Relaxed structures from a DFT study of Si on O's site in HfO2 (P42/nmc)

They can include metastable forms and reference structures, such as a clean host or a free molecule. Learned potentials proposed many of the starting structures, and made any amorphous part.

A periodic cell (Hf20O39Si), relaxed in HSE06:
60
Lattice="3.5764 7.1528 -5.2019 3.5764 7.1528 5.2019 7.1528 -3.5764 -5.2019" pbc="T T T"
O 9.67 2.664 -8.052
O 7.927 4.424 -7.582
Hf 9.726 4.428 -6.568
Hf 6.168 4.433 -6.517
O 6.199 2.639 -5.552
O 10.179 2.723 -5.567
O 10.154 6.124 -5.486
O 6.362 6.193 -5.524
O 13.65 9.881 -5.506
O 8.215 1.232 -5.066
O 4.472 4.362 -5.047
O 8.163 4.512 -4.982
O 8.232 7.967 -5.007
O 11.796 7.991 -4.93
Hf 4.412 2.562 -4.021
Hf 7.749 -0.314 -3.884
Hf 4.236 5.957 -3.883
Si 5.258 8.233 -3.869
Hf 7.696 9.676 -3.895
Hf 11.46 9.786 -3.94
Hf 8.013 2.875 -3.81
Hf 11.53 6.185 -3.813
Hf 7.783 6.304 -3.847
O 2.677 2.621 -2.998
O 6.164 2.944 -3.028
O 9.681 9.737 -2.959
O 9.859 2.868 -2.905
O 9.679 6.256 -2.889
O 6.162 -0.913 -2.755
O 6.113 6.038 -2.757
O 4.574 0.985 -2.392
O 4.304 4.426 -2.398
O 7.92 8.019 -2.353
O 11.544 7.957 -2.385
O 8.074 11.771 -2.374
O 7.891 1.178 -2.323
O 7.985 4.481 -2.303
O 4.505 7.957 -2.209
Hf 2.785 0.849 -1.422
Hf 6.075 4.345 -1.39
Hf 9.736 8.066 -1.434
Hf 2.588 4.47 -1.311
Hf 9.755 4.503 -1.299
Hf 6.24 11.623 -1.318
Hf 6.251 0.763 -1.174
Hf 6.219 7.839 -1.111
O 6.441 9.763 -0.503
O 2.736 2.635 -0.411
O 6.507 2.632 -0.376
O 6.325 6.022 -0.179
O 9.992 6.351 -0.249
O 4.502 4.289 0.203
O 8.033 7.901 0.219
O 8.302 4.43 0.322
O 4.823 7.973 0.506
Hf 4.455 6.077 1.238
Hf 7.983 6.155 1.313
O 2.526 3.386 2.173
O 6.253 6.377 2.337
O 4.463 8.277 3.157

A periodic cell (Hf20O39Si, charge -1, net moment 1 μB), relaxed in HSE06:
60
Lattice="3.5764 7.1528 -5.2019 3.5764 7.1528 5.2019 7.1528 -3.5764 -5.2019" pbc="T T T"
O 9.532 2.588 -7.919
O 7.908 4.425 -7.612
Hf 6.223 4.418 -6.467
Hf 9.65 4.411 -6.502
Hf 9.837 7.902 -6.366
O 6.754 6.231 -5.808
O 6.147 2.615 -5.563
O 10.007 2.696 -5.385
O 10.011 6.103 -5.408
O 13.486 9.869 -5.341
O 8.113 1.11 -4.967
O 8.387 8.047 -4.951
O 8.084 4.42 -4.938
O 4.526 4.489 -4.948
O 11.73 7.96 -4.894
Si 5.371 8.132 -4.387
Hf 4.453 2.598 -4.058
Hf 7.791 6.35 -3.973
Hf 7.773 9.727 -3.955
Hf 11.443 9.825 -3.98
Hf 7.809 -0.461 -3.805
Hf 11.459 6.193 -3.783
Hf 8.055 2.813 -3.737
Hf 4.159 6.024 -3.692
O 6.177 2.979 -3.035
O 6.155 5.928 -2.897
O 9.692 9.72 -2.942
O 9.87 2.77 -2.77
O 9.604 6.261 -2.835
O 6.193 -0.982 -2.707
O 4.666 0.989 -2.463
O 7.831 8.056 -2.415
O 7.924 1.105 -2.286
O 4.27 4.483 -2.266
O 11.495 7.826 -2.29
O 8.125 11.883 -2.271
O 8.043 4.367 -2.236
O 4.34 7.71 -2.134
Hf 2.782 0.92 -1.59
Hf 6.12 4.39 -1.382
Hf 9.633 8.024 -1.429
Hf 2.496 4.53 -1.26
Hf 6.286 11.67 -1.302
Hf 9.768 4.48 -1.227
Hf 6.126 7.91 -1.215
O 2.991 2.732 -0.531
O 6.488 9.811 -0.544
O 6.52 2.642 -0.409
O 6.392 6.141 -0.325
O 9.934 6.319 -0.18
O 8.051 7.951 0.161
O 4.682 4.393 0.339
O 8.208 4.467 0.322
O 4.747 8.023 0.428
Hf 4.453 6.158 1.293
Hf 8.026 6.23 1.271
O 6.252 9.727 2.112
O 2.599 3.359 2.174
O 6.271 6.499 2.172
O 4.407 8.235 3.021

A periodic cell (Hf20O39Si, charge -2), relaxed in HSE06:
60
Lattice="3.5764 7.1528 -5.2019 3.5764 7.1528 5.2019 7.1528 -3.5764 -5.2019" pbc="T T T"
O 9.524 2.507 -7.902
O 7.886 4.328 -7.606
Hf 9.61 4.38 -6.498
Hf 6.232 4.462 -6.434
Hf 9.795 7.906 -6.329
O 6.884 6.259 -5.837
O 6.171 2.62 -5.561
O 10.006 2.682 -5.374
O 9.92 6.079 -5.364
O 13.316 9.783 -5.319
O 4.564 4.55 -4.95
O 8.224 1.012 -4.866
O 8.073 4.366 -4.919
O 11.617 7.936 -4.853
O 8.384 8.073 -4.864
Si 5.019 8.067 -4.729
Hf 4.471 2.675 -3.991
Hf 7.866 6.312 -3.985
Hf 11.477 9.855 -4.01
Hf 7.859 9.825 -3.922
Hf 7.785 -0.58 -3.776
Hf 11.425 6.209 -3.767
Hf 8.102 2.76 -3.699
Hf 4.188 6.051 -3.632
O 2.648 2.612 -3.016
O 6.227 2.948 -3.017
O 6.213 5.865 -2.978
O 9.746 9.585 -2.966
O 6.115 10.13 -2.885
O 9.915 2.524 -2.78
O 9.603 6.288 -2.799
O 6.134 -1.013 -2.674
O 4.652 0.998 -2.464
O 7.776 8.048 -2.44
O 8.116 11.601 -2.315
O 7.925 1.01 -2.242
O 8.17 4.267 -2.209
O 4.341 4.454 -2.244
O 11.496 7.707 -2.163
O 4.314 7.675 -2.057
Hf 2.713 0.954 -1.632
Hf 9.582 8.044 -1.453
Hf 6.245 4.429 -1.38
Hf 6.274 11.645 -1.312
Hf 2.531 4.463 -1.244
Hf 6.11 8.054 -1.227
Hf 9.939 4.501 -1.05
O 3.226 2.748 -0.515
O 6.502 2.647 -0.41
O 6.44 6.246 -0.399
O 6.469 9.877 -0.392
O 9.818 6.391 -0.124
O 8.012 8.049 0.182
O 8.135 4.516 0.318
O 4.805 4.469 0.375
O 4.758 8.064 0.399
Hf 8.006 6.306 1.241
Hf 4.447 6.233 1.284
O 6.253 6.417 2.21
O 4.334 8.086 2.801

A periodic cell (Hf20O39Si, charge +3, net moment 1 μB), relaxed in HSE06:
60
Lattice="3.5764 7.1528 -5.2019 3.5764 7.1528 5.2019 7.1528 -3.5764 -5.2019" pbc="T T T"
O 9.867 3.226 -8.447
O 7.935 4.489 -7.533
Hf 6.215 4.445 -6.476
Hf 9.855 4.479 -6.537
O 9.98 2.642 -5.691
O 13.753 9.739 -5.715
O 9.93 6.274 -5.564
O 6.313 2.598 -5.424
O 6.169 6.341 -5.418
O 4.573 4.336 -4.986
O 8.052 4.498 -4.984
O 8.167 8.084 -5.009
O 11.726 8.056 -4.958
O 8.194 0.942 -4.946
Si 6.505 -2.511 -4.386
Hf 4.516 2.545 -4.008
Hf 4.559 6.139 -4.001
Hf 7.945 2.741 -3.945
Hf 11.75 6.174 -3.907
Hf 8.086 6.289 -3.91
Hf 8.266 -0.784 -3.806
Hf 8.101 9.777 -3.813
Hf 11.522 9.777 -3.842
O 6.252 -1.301 -3.167
O 9.801 2.693 -3.056
O 9.898 6.3 -2.956
O 2.857 2.635 -2.764
O 6.184 2.698 -2.78
O 6.281 6.272 -2.841
O 9.822 9.763 -2.76
O 6.403 9.826 -2.734
O 4.628 0.679 -2.401
O 8.018 0.791 -2.353
O 7.963 4.472 -2.42
O 4.343 4.704 -2.426
O 8.093 7.96 -2.37
O 11.755 8.138 -2.388
O 8.077 11.624 -2.435
O 4.573 8.191 -2.218
Hf 9.87 4.373 -1.653
Hf 6.129 4.485 -1.472
Hf 2.826 0.851 -1.414
Hf 9.904 7.935 -1.321
Hf 6.297 7.954 -1.281
Hf 6.292 11.518 -1.286
Hf 6.346 0.997 -1.166
Hf 2.671 4.287 -1.19
O 10.179 6.148 -0.356
O 6.45 2.805 -0.175
O 6.304 6.1 -0.198
O 6.323 9.756 -0.166
O 2.537 2.469 -0.135
O 4.408 4.293 0.152
O 8.136 7.915 0.196
O 8.42 4.476 0.334
O 4.551 7.974 0.321
Hf 4.416 6.112 1.172
Hf 7.844 6.246 1.372
O 6.149 6.311 2.388
O 4.581 8.192 2.897

A periodic cell (Hf20O39Si, charge +6), relaxed in DD-RSH-CAM:
60
Lattice="3.5764 7.1528 -5.2019 3.5764 7.1528 5.2019 7.1528 -3.5764 -5.2019" pbc="T T T"
O 9.746 2.959 -8.171
O 7.886 4.711 -7.609
Hf 9.893 4.532 -6.661
Hf 6.29 4.31 -6.342
O 5.74 6.314 -5.685
O 9.758 2.703 -5.532
O 6.342 2.582 -5.282
O 9.937 6.361 -5.312
O 7.973 7.943 -5.06
O 7.943 4.563 -5.013
O 8.105 0.915 -4.944
O 4.469 4.287 -4.857
O 11.857 8.166 -4.926
Hf 11.654 6.368 -3.975
Hf 4.449 2.502 -3.897
Hf 8.031 2.772 -3.922
Hf 8.044 9.677 -3.928
Hf 4.453 6.082 -3.762
Hf 8.195 6.241 -3.819
Hf 8.169 -0.689 -3.693
Hf 11.461 9.888 -3.75
O 6.313 6.277 -2.954
O 10.227 3.143 -2.892
O 6.339 -0.86 -2.717
O 2.692 2.654 -2.677
O 6.209 2.673 -2.738
O 9.918 6.151 -2.707
O 4.56 8.081 -2.688
O 9.716 9.949 -2.661
O 6.412 9.917 -2.623
O 4.544 0.781 -2.482
O 8.176 0.986 -2.362
O 7.969 4.412 -2.444
O 8.14 7.973 -2.446
O 11.583 8.089 -2.383
O 4.377 4.66 -2.267
O 8.058 11.987 -2.14
Hf 6.299 7.963 -1.41
Hf 6.302 0.885 -1.328
Hf 2.894 1.016 -1.307
Hf 6.194 4.33 -1.31
Hf 9.585 4.603 -1.252
Hf 2.575 4.349 -1.196
Hf 9.85 7.98 -1.216
Hf 6.305 11.429 -1.098
O 6.775 13.468 -0.471
O 6.245 6.178 -0.309
O 6.233 2.585 -0.103
O 4.422 8.088 -0.072
O 6.229 9.703 -0.075
O 2.572 2.578 0
O 9.851 6.235 -0.023
O 8.038 7.982 0.128
O 4.389 4.317 0.223
O 8.056 4.391 0.186
Hf 4.426 6.263 0.788
Hf 8.136 6.238 1.289
O 5.749 6.794 2.296
Si 4.455 6.482 3.494
O 4.447 8.167 3.807

A periodic cell (Hf20O39Si, charge +5, net moment 1 μB), relaxed in DD-RSH-CAM:
60
Lattice="3.5764 7.1528 -5.2019 3.5764 7.1528 5.2019 7.1528 -3.5764 -5.2019" pbc="T T T"
O 9.759 3.024 -8.194
O 7.858 4.708 -7.621
Hf 9.889 4.537 -6.662
Hf 6.278 4.309 -6.337
O 5.759 6.321 -5.698
O 9.777 2.674 -5.544
O 6.354 2.585 -5.265
O 9.952 6.374 -5.328
O 7.984 7.875 -5.073
O 7.977 4.547 -5.028
O 8.113 0.903 -4.924
O 4.48 4.286 -4.853
O 11.938 8.181 -4.86
Hf 11.645 6.382 -3.998
Hf 8.043 9.645 -3.987
Hf 4.427 2.504 -3.881
Hf 8.056 2.755 -3.919
Hf 4.459 6.116 -3.779
Hf 8.2 6.215 -3.811
Hf 11.458 9.888 -3.716
Hf 8.18 -0.673 -3.634
O 6.318 6.328 -2.987
O 10.211 3.153 -2.906
O 6.322 -0.871 -2.724
O 2.64 2.663 -2.71
O 6.219 2.65 -2.747
O 9.927 6.145 -2.72
O 4.573 8.103 -2.673
O 4.506 0.711 -2.564
O 6.444 9.923 -2.603
O 9.694 9.939 -2.632
O 8.153 7.962 -2.468
O 7.937 4.411 -2.445
O 8.167 0.993 -2.322
O 4.373 4.704 -2.28
O 11.596 8.114 -2.345
O 8.06 12.019 -2.138
Hf 6.319 7.961 -1.42
Hf 6.182 0.904 -1.347
Hf 2.922 1.066 -1.326
Hf 6.142 4.248 -1.278
Hf 9.57 4.6 -1.268
Hf 2.617 4.281 -1.173
Hf 9.854 8.003 -1.222
Hf 6.307 11.44 -1.082
O 6.786 13.48 -0.479
O 6.251 6.159 -0.318
O 9.818 6.246 -0.053
O 4.423 8.082 -0.081
O 6.226 9.701 -0.075
O 6.303 2.549 -0.03
O 2.522 2.541 0.075
O 8.028 8.005 0.099
O 4.412 4.325 0.244
O 8.065 4.366 0.183
Hf 4.426 6.274 0.784
Hf 8.122 6.228 1.241
O 5.715 6.835 2.284
Si 4.474 6.508 3.5
O 4.446 8.18 3.837

A periodic cell (Hf20O39Si, charge +4), relaxed in DD-RSH-CAM:
60
Lattice="3.5764 7.1528 -5.2019 3.5764 7.1528 5.2019 7.1528 -3.5764 -5.2019" pbc="T T T"
Si 10.041 4.495 -9.39
O 9.856 3.146 -8.363
O 7.941 4.476 -7.549
Hf 6.23 4.457 -6.482
Hf 9.877 4.471 -6.454
O 13.812 9.872 -5.694
O 9.906 2.63 -5.627
O 10 6.302 -5.58
O 6.319 2.629 -5.413
O 6.178 6.352 -5.402
O 8.147 0.921 -4.96
O 4.533 4.355 -5.006
O 8.083 4.521 -4.983
O 8.179 8.099 -5.026
O 11.771 8.101 -4.975
Hf 4.513 2.567 -4.01
Hf 7.969 2.74 -3.954
Hf 4.6 6.109 -3.968
Hf 11.744 6.19 -3.944
Hf 8.069 6.318 -3.926
Hf 8.231 -0.779 -3.839
Hf 8.071 9.787 -3.819
Hf 11.483 9.757 -3.803
O 6.271 -1.346 -3.145
O 9.812 2.724 -3.016
O 9.88 6.237 -2.988
O 2.848 2.623 -2.774
O 6.184 2.708 -2.779
O 6.306 6.223 -2.834
O 6.363 9.863 -2.753
O 9.789 9.763 -2.745
O 4.646 0.662 -2.418
O 8.022 0.803 -2.384
O 7.987 4.439 -2.404
O 4.343 4.684 -2.419
O 8.073 7.963 -2.385
O 11.725 8.114 -2.401
O 8.081 11.646 -2.427
O 4.575 8.1 -2.273
Hf 9.86 4.438 -1.654
Hf 2.829 0.848 -1.45
Hf 6.132 4.481 -1.466
Hf 6.293 7.969 -1.284
Hf 9.887 7.963 -1.312
Hf 6.307 11.581 -1.29
Hf 6.358 1.022 -1.183
Hf 2.657 4.289 -1.193
O 10.148 6.148 -0.422
O 6.454 2.821 -0.154
O 6.339 6.096 -0.188
O 6.307 9.768 -0.193
O 2.506 2.461 -0.149
O 4.383 4.309 0.158
O 8.142 7.935 0.189
O 8.524 4.433 0.332
O 4.523 7.966 0.277
Hf 4.428 6.121 1.199
Hf 7.874 6.254 1.351
O 6.179 6.311 2.379
O 4.571 8.161 2.85

A periodic cell (Hf20O39Si, charge +3, net moment 1 μB), relaxed in DD-RSH-CAM:
60
Lattice="3.5764 7.1528 -5.2019 3.5764 7.1528 5.2019 7.1528 -3.5764 -5.2019" pbc="T T T"
Si 10.021 4.494 -9.319
O 9.869 3.149 -8.322
O 7.925 4.417 -7.532
Hf 6.216 4.472 -6.48
Hf 9.847 4.504 -6.416
O 13.792 9.846 -5.673
O 9.763 2.649 -5.619
O 9.983 6.351 -5.579
O 6.331 2.653 -5.416
O 6.14 6.36 -5.407
O 4.525 4.323 -5.015
O 8.052 4.57 -4.969
O 8.139 8.068 -4.987
O 8.102 0.896 -4.93
O 11.728 8.144 -4.943
Hf 7.998 2.749 -4.015
Hf 4.553 6.08 -4.029
Hf 11.67 6.238 -3.976
Hf 4.476 2.61 -3.891
Hf 8.054 9.841 -3.917
Hf 8.007 6.311 -3.833
Hf 8.214 -0.773 -3.747
Hf 11.448 9.776 -3.725
O 6.22 -1.335 -3.114
O 9.773 2.783 -2.993
O 9.862 6.221 -2.974
O 2.727 2.613 -2.794
O 6.239 2.737 -2.799
O 6.196 6.263 -2.813
O 9.706 9.779 -2.738
O 6.397 9.903 -2.746
O 4.657 0.687 -2.458
O 4.272 4.661 -2.486
O 7.941 4.531 -2.354
O 8.037 7.922 -2.35
O 11.682 8.131 -2.364
O 8.059 11.726 -2.399
O 8.004 0.801 -2.34
O 4.551 8.246 -2.232
Hf 9.816 4.459 -1.594
Hf 2.866 0.902 -1.427
Hf 6.034 4.462 -1.447
Hf 6.276 7.991 -1.267
Hf 9.844 8.008 -1.286
Hf 6.276 11.573 -1.272
Hf 6.289 1.101 -1.164
Hf 2.649 4.267 -1.163
O 9.956 6.218 -0.392
O 6.333 6.128 -0.192
O 6.237 9.8 -0.183
O 2.447 2.461 -0.087
O 6.431 2.876 -0.074
O 4.343 4.442 0.204
O 8.064 8.035 0.21
O 4.448 7.983 0.291
O 8.526 4.404 0.373
Hf 4.447 6.217 1.331
Hf 7.893 6.309 1.28
O 6.24 6.326 2.385
O 4.541 8.077 2.9

A periodic cell (Hf20O39Si, charge +2), relaxed in DD-RSH-CAM:
60
Lattice="3.5764 7.1528 -5.2019 3.5764 7.1528 5.2019 7.1528 -3.5764 -5.2019" pbc="T T T"
O 9.783 2.207 -8.141
O 8.073 4.515 -7.617
Hf 6.292 4.612 -6.497
Hf 9.865 4.553 -6.41
O 9.676 2.701 -5.582
O 9.846 6.369 -5.551
O 13.406 9.873 -5.623
O 6.268 2.773 -5.525
O 6.084 6.396 -5.37
O 7.989 4.633 -5.061
O 7.953 0.999 -4.976
O 8.05 8.14 -4.983
O 4.441 4.447 -4.937
O 11.662 8.116 -4.885
Si 6.798 -2.277 -4.227
Hf 7.975 2.844 -4.063
Hf 11.797 10.04 -4.013
Hf 4.535 2.651 -3.929
Hf 11.665 6.323 -3.879
Hf 8.025 6.389 -3.946
Hf 8.263 9.876 -3.876
Hf 8.45 -0.531 -3.829
Hf 4.478 6.17 -3.766
O 6.45 -1.053 -3.076
O 9.773 2.724 -3.023
O 9.774 6.063 -2.985
O 6.28 2.434 -2.946
O 10.007 9.718 -2.87
O 2.793 2.53 -2.85
O 6.306 6.287 -2.776
O 6.479 9.784 -2.75
O 7.856 4.362 -2.517
O 4.552 4.411 -2.371
O 8.149 7.978 -2.378
O 4.574 0.689 -2.344
O 8.102 11.645 -2.345
O 8.165 0.792 -2.247
O 11.612 7.628 -2.215
O 4.475 7.8 -2.162
Hf 9.689 4.375 -1.697
Hf 2.795 0.951 -1.351
Hf 6.353 8.047 -1.356
Hf 6.366 1.025 -1.286
Hf 2.694 4.474 -1.342
Hf 9.905 8.084 -1.289
Hf 6.237 4.616 -1.234
Hf 6.357 11.565 -1.194
O 6.252 2.766 -0.274
O 9.963 5.956 -0.318
O 2.604 2.677 -0.208
O 6.234 9.759 -0.194
O 6.201 6.384 -0.14
O 7.9 4.595 0.09
O 8.201 8.002 0.203
O 4.448 4.51 0.251
O 4.252 8.072 0.394
Hf 4.479 6.3 1.336
Hf 7.952 6.301 1.329
O 6.261 6.265 2.407
O 4.503 7.948 3.004

A periodic cell (Hf20O39Si, charge +1, net moment 1 μB), relaxed in DD-RSH-CAM:
60
Lattice="3.5764 7.1528 -5.2019 3.5764 7.1528 5.2019 7.1528 -3.5764 -5.2019" pbc="T T T"
O 9.741 2.743 -8.076
O 7.918 4.438 -7.574
Hf 9.737 4.459 -6.594
Hf 6.146 4.512 -6.505
O 6.2 2.675 -5.59
O 10.137 2.756 -5.554
O 10.2 6.136 -5.526
O 13.652 9.871 -5.538
O 6.179 6.268 -5.423
O 8.185 1.238 -5.092
O 4.452 4.347 -5.085
O 8.105 4.59 -5.01
O 8.264 7.984 -5.018
O 11.809 8.009 -4.971
Hf 7.743 -0.345 -3.96
Hf 4.42 2.565 -4.008
Hf 11.525 9.799 -3.97
Hf 8.013 2.913 -3.866
Hf 4.272 5.946 -3.932
Hf 7.792 9.686 -3.883
Hf 11.561 6.198 -3.838
Hf 7.78 6.369 -3.808
Si 5.383 8.256 -3.688
O 6.182 2.916 -3.033
O 9.744 9.685 -3.012
O 6.031 10.198 -2.965
O 2.695 2.555 -2.941
O 9.839 2.828 -2.92
O 9.707 6.282 -2.932
O 6.182 -0.926 -2.807
O 6.086 6.087 -2.709
O 4.304 4.416 -2.458
O 4.562 0.931 -2.377
O 7.923 1.121 -2.403
O 11.624 7.972 -2.423
O 8.022 11.613 -2.444
O 7.971 4.512 -2.343
O 7.96 8.028 -2.296
O 4.594 8.075 -2.138
Hf 9.816 8.09 -1.463
Hf 2.757 0.918 -1.421
Hf 6.077 4.349 -1.416
Hf 2.627 4.489 -1.299
Hf 9.732 4.512 -1.33
Hf 6.214 11.577 -1.329
Hf 6.279 0.774 -1.206
Hf 6.281 7.83 -1.002
O 6.529 2.65 -0.405
O 6.398 9.762 -0.393
O 2.66 2.664 -0.343
O 10.036 6.347 -0.31
O 6.318 5.989 -0.121
O 4.452 4.296 0.155
O 8.335 4.454 0.316
O 8.044 7.889 0.272
O 4.836 7.942 0.554
Hf 4.438 6.067 1.248
Hf 7.949 6.137 1.367
O 6.207 6.309 2.424
O 4.443 8.258 3.157

A periodic cell (Hf20O39Si), relaxed in DD-RSH-CAM:
60
Lattice="3.5764 7.1528 -5.2019 3.5764 7.1528 5.2019 7.1528 -3.5764 -5.2019" pbc="T T T"
O 9.665 2.658 -8.05
O 7.93 4.427 -7.577
Hf 9.727 4.429 -6.563
Hf 6.171 4.436 -6.516
O 6.19 2.638 -5.559
O 10.171 2.723 -5.565
O 10.145 6.126 -5.488
O 6.377 6.196 -5.534
O 13.639 9.875 -5.502
O 8.212 1.232 -5.063
O 4.471 4.362 -5.045
O 8.161 4.505 -4.977
O 8.233 7.969 -5.001
O 11.788 7.99 -4.929
Hf 4.414 2.564 -4.02
Hf 7.748 -0.309 -3.882
Hf 4.228 5.943 -3.876
Hf 7.788 6.302 -3.85
Si 5.25 8.227 -3.856
Hf 7.704 9.686 -3.902
Hf 11.462 9.786 -3.944
Hf 8.018 2.874 -3.804
Hf 11.53 6.186 -3.815
O 2.675 2.617 -3.005
O 6.166 2.944 -3.03
O 9.685 9.735 -2.963
O 9.86 2.864 -2.902
O 9.681 6.255 -2.889
O 6.161 -0.908 -2.757
O 6.118 6.024 -2.768
O 4.573 0.987 -2.388
O 4.302 4.423 -2.391
O 7.921 8.015 -2.352
O 11.545 7.953 -2.382
O 8.078 11.778 -2.369
O 7.89 1.169 -2.322
O 7.99 4.473 -2.299
O 4.506 7.942 -2.209
Hf 2.784 0.853 -1.428
Hf 6.08 4.347 -1.393
Hf 9.736 8.066 -1.438
Hf 2.588 4.471 -1.306
Hf 9.757 4.5 -1.295
Hf 6.243 11.622 -1.324
Hf 6.249 0.768 -1.173
Hf 6.223 7.845 -1.109
O 6.438 9.765 -0.506
O 2.751 2.636 -0.417
O 6.504 2.634 -0.378
O 6.324 6.028 -0.186
O 9.985 6.356 -0.248
O 4.505 4.298 0.207
O 8.025 7.904 0.223
O 8.298 4.433 0.324
O 4.815 7.975 0.501
Hf 4.457 6.083 1.239
Hf 7.984 6.157 1.312
O 2.534 3.394 2.164
O 6.255 6.38 2.33
O 4.461 8.274 3.157

A periodic cell (Hf20O39Si, charge -1, net moment 1 μB), relaxed in DD-RSH-CAM:
60
Lattice="3.5764 7.1528 -5.2019 3.5764 7.1528 5.2019 7.1528 -3.5764 -5.2019" pbc="T T T"
O 9.531 2.583 -7.921
O 7.913 4.425 -7.607
Hf 6.228 4.424 -6.467
Hf 9.657 4.41 -6.501
O 6.756 6.234 -5.808
O 6.138 2.618 -5.57
O 10.005 2.696 -5.386
O 10.009 6.106 -5.414
O 13.48 9.863 -5.343
O 8.113 1.114 -4.963
O 8.084 4.417 -4.933
O 4.522 4.482 -4.946
O 8.384 8.048 -4.945
O 11.718 7.962 -4.892
Si 5.362 8.145 -4.384
Hf 4.454 2.596 -4.058
Hf 7.795 6.349 -3.973
Hf 7.781 9.735 -3.961
Hf 11.446 9.826 -3.981
Hf 7.81 -0.453 -3.807
Hf 11.459 6.193 -3.784
Hf 8.058 2.818 -3.732
Hf 4.154 6.006 -3.685
O 6.178 2.974 -3.038
O 6.159 5.92 -2.904
O 9.696 9.717 -2.946
O 9.87 2.767 -2.77
O 9.605 6.263 -2.838
O 6.196 -0.976 -2.713
O 4.663 0.988 -2.459
O 7.829 8.056 -2.412
O 7.923 1.098 -2.287
O 4.271 4.482 -2.259
O 11.496 7.822 -2.284
O 8.128 11.888 -2.264
O 8.046 4.362 -2.23
O 4.343 7.696 -2.125
Hf 2.782 0.923 -1.6
Hf 6.122 4.39 -1.385
Hf 9.629 8.025 -1.434
Hf 2.5 4.53 -1.259
Hf 6.288 11.668 -1.305
Hf 6.258 0.756 -1.161
Hf 9.769 4.477 -1.225
Hf 6.127 7.909 -1.207
O 2.999 2.733 -0.538
O 6.483 9.811 -0.546
O 6.517 2.645 -0.409
O 6.395 6.14 -0.328
O 9.927 6.325 -0.18
O 8.048 7.953 0.164
O 4.682 4.4 0.343
O 8.213 4.469 0.327
O 4.743 8.021 0.43
Hf 4.452 6.16 1.295
Hf 8.025 6.23 1.269
O 6.25 9.721 2.108
O 2.607 3.367 2.165
O 6.271 6.499 2.17
O 4.403 8.234 3.015

A periodic cell (Hf20O39Si, charge -2), relaxed in DD-RSH-CAM:
60
Lattice="3.5764 7.1528 -5.2019 3.5764 7.1528 5.2019 7.1528 -3.5764 -5.2019" pbc="T T T"
O 9.529 2.505 -7.908
O 7.891 4.324 -7.598
Hf 9.618 4.381 -6.495
Hf 6.235 4.458 -6.434
Hf 9.798 7.911 -6.329
O 6.884 6.255 -5.839
O 6.161 2.618 -5.566
O 10.004 2.684 -5.373
O 9.919 6.083 -5.37
O 13.313 9.78 -5.325
O 8.219 1.02 -4.866
O 8.076 4.366 -4.913
O 4.56 4.541 -4.944
O 8.383 8.075 -4.867
O 11.608 7.937 -4.849
Si 5.025 8.07 -4.725
Hf 4.471 2.669 -3.994
Hf 7.863 6.318 -3.991
Hf 11.481 9.851 -4.009
Hf 7.861 9.826 -3.927
Hf 7.786 -0.569 -3.776
Hf 11.425 6.209 -3.768
Hf 8.102 2.764 -3.696
Hf 4.192 6.04 -3.628
O 2.648 2.606 -3.02
O 6.226 2.944 -3.017
O 6.217 5.857 -2.976
O 9.746 9.585 -2.971
O 6.121 10.148 -2.894
O 9.913 2.528 -2.781
O 9.601 6.29 -2.806
O 6.137 -1.009 -2.68
O 4.65 0.997 -2.46
O 7.775 8.051 -2.437
O 8.12 11.612 -2.307
O 7.927 1.009 -2.241
O 8.167 4.263 -2.202
O 4.341 4.456 -2.238
O 11.497 7.707 -2.162
O 4.317 7.667 -2.047
Hf 2.715 0.955 -1.637
Hf 9.583 8.042 -1.458
Hf 6.242 4.428 -1.379
Hf 6.278 11.643 -1.316
Hf 2.533 4.469 -1.242
Hf 6.112 8.047 -1.221
Hf 9.93 4.495 -1.055
O 3.226 2.755 -0.52
O 6.501 2.65 -0.408
O 6.44 6.242 -0.396
O 6.463 9.874 -0.396
O 9.815 6.388 -0.13
O 8.011 8.046 0.185
O 8.139 4.513 0.323
O 4.798 4.473 0.379
O 4.754 8.063 0.402
Hf 8.009 6.303 1.24
Hf 4.447 6.234 1.287
O 6.255 6.424 2.205
O 4.331 8.09 2.805

A periodic cell (Hf20O39Si, charge +3, net moment 1 μB), relaxed in DD-RSH-CAM:
60
Lattice="3.5764 7.1528 -5.2019 3.5764 7.1528 5.2019 7.1528 -3.5764 -5.2019" pbc="T T T"
O 9.868 3.236 -8.462
O 7.937 4.489 -7.53
Hf 6.219 4.44 -6.477
Hf 9.858 4.479 -6.54
O 9.983 2.645 -5.693
O 13.747 9.732 -5.714
O 9.925 6.272 -5.57
O 6.314 2.595 -5.424
O 6.169 6.335 -5.422
O 4.577 4.334 -4.986
O 8.051 4.495 -4.978
O 8.168 8.082 -5.001
O 11.72 8.052 -4.955
O 8.196 0.942 -4.944
Si 6.488 -2.51 -4.385
Hf 4.515 2.548 -4.005
Hf 4.563 6.132 -4.004
Hf 7.948 2.741 -3.945
Hf 11.749 6.174 -3.907
Hf 8.086 6.287 -3.906
Hf 8.268 -0.784 -3.813
Hf 8.101 9.78 -3.815
Hf 11.52 9.772 -3.843
O 6.252 -1.313 -3.179
O 9.805 2.695 -3.06
O 9.896 6.298 -2.957
O 2.854 2.634 -2.768
O 6.187 2.698 -2.785
O 6.28 6.267 -2.843
O 9.822 9.762 -2.767
O 6.4 9.829 -2.742
O 4.622 0.681 -2.394
O 8.017 0.783 -2.351
O 7.967 4.468 -2.417
O 4.352 4.7 -2.424
O 8.091 7.962 -2.368
O 11.754 8.139 -2.381
O 8.08 11.619 -2.43
O 4.573 8.194 -2.213
Hf 9.876 4.373 -1.653
Hf 6.139 4.484 -1.468
Hf 2.818 0.853 -1.411
Hf 9.899 7.937 -1.322
Hf 6.295 7.959 -1.282
Hf 6.294 11.517 -1.287
Hf 6.342 0.993 -1.165
Hf 2.677 4.295 -1.192
O 10.162 6.149 -0.354
O 6.449 2.8 -0.179
O 6.305 6.103 -0.202
O 6.324 9.758 -0.168
O 2.544 2.481 -0.141
O 4.409 4.3 0.157
O 8.129 7.92 0.203
O 4.553 7.976 0.323
O 8.42 4.478 0.351
Hf 4.421 6.117 1.174
Hf 7.843 6.253 1.375
O 6.153 6.312 2.386
O 4.581 8.192 2.893
